Relaxed structures: FeB3N4

Hydrostatic pressure was applied to FeB3N4. The atoms and the lattice relaxed at each pressure.

FeB3N4 (P-6m2), at 0.5 GPa, relaxed in PBE+D3(BJ) (GPAW):
{"group": "P-6m2", "cell": {"a": 2.689, "c": 12.773}, "sites": [["B", "1b", 0, 0, 0.5], ["B", "2g", 0, 0, 0.2436], ["Fe", "1a", 0, 0, 0], ["N", "1c", "1/3", "2/3", 0], ["N", "1d", "1/3", "2/3", 0.5], ["N", "2i", "2/3", "1/3", 0.2447]]}

FeB3N4 (P-6m2), at 1 GPa, relaxed in PBE+D3(BJ) (GPAW):
{"group": "P-6m2", "cell": {"a": 2.687, "c": 12.609}, "sites": [["B", "1b", 0, 0, 0.5], ["B", "2g", 0, 0, 0.2441], ["Fe", "1a", 0, 0, 0], ["N", "1c", "1/3", "2/3", 0], ["N", "1d", "1/3", "2/3", 0.5], ["N", "2i", "2/3", "1/3", 0.2452]]}

FeB3N4 (P-6m2), at 1.5 GPa, relaxed in PBE+D3(BJ) (GPAW):
{"group": "P-6m2", "cell": {"a": 2.686, "c": 12.465}, "sites": [["B", "1b", 0, 0, 0.5], ["B", "2g", 0, 0, 0.2444], ["Fe", "1a", 0, 0, 0], ["N", "1c", "1/3", "2/3", 0], ["N", "1d", "1/3", "2/3", 0.5], ["N", "2i", "2/3", "1/3", 0.2456]]}
